Crystal record: Y2CaS4 (Fd-3m)

This crystal was modelled from Lu2CdS4 (Fd-3m) by replacing Cd by Ca, then replacing Lu by Y.

Structure relaxed by PBE in the program VASP. Also run on that structure: the hybrid HSE06@PBE (GPAW) and LAK (VASP). Relaxed separately: the machine-learned potential PET-OMAD-S+D3(BJ).

Computing times, on virtual CPUs of a shared server
Method | k-points | One run
PBE (VASP) | 4×4×4 | not given
LAK (VASP) | 4×4×4 | not given
HSE06@PBE (GPAW) | 2×2×2 | 2.2 min on 4 CPUs
PET-OMAD-S+D3(BJ) | n/a | under 1 s on 1 CPU
One run is the wall time to compute the 14-atom cell from scratch, at fixed geometry with those k-points, plus any analysis of its bands, orbitals and charges, which differs between methods.

The formation energy's elemental references include the S8 molecule.

Property | Method and value
Band gap (eV) | PBE gives 2.51, HSE06@PBE gives 3.64, LAK gives 3.16
Formation energy (eV/atom) | PBE gives −2.090, PET-OMAD-S+D3(BJ) gives −2.223
Volume per atom (Å³) | PBE gives 27.19, PET-OMAD-S+D3(BJ) gives 25.42
Bulk modulus (GPa) | PET-OMAD-S+D3(BJ) gives 60
Harmonic-mean electron mass (m_e) | PBE gives 0.535, LAK gives 0.552

In PBE the gap is direct; the valence edge is mainly S p; the conduction edge is mainly Y d.

At 0 K, PET-OMAD-S+D3(BJ) finds no imaginary vibration at the zone centre.

The crystal is cubic (Fd-3m). Its primitive cell in extended XYZ format, in Å:
14
Lattice="0 5.7527 5.7525 5.7525 0 5.7525 5.7525 5.7527 0" pbc="T T T"
S 9.938 9.938 9.938
S 4.443 7.062 7.062
S 7.062 7.062 4.443
S 7.062 4.443 7.062
S 7.319 7.32 9.938
S 7.319 9.938 7.319
S 4.443 4.443 4.443
S 9.938 7.32 7.319
Ca 0 0 0
Ca 2.876 2.876 2.876
Y 7.191 4.314 4.314
Y 7.191 7.191 7.191
Y 4.314 7.191 4.314
Y 4.314 4.314 7.191

Ca has 4 S at 2.71 Å; Y has 6 S at 2.75 Å.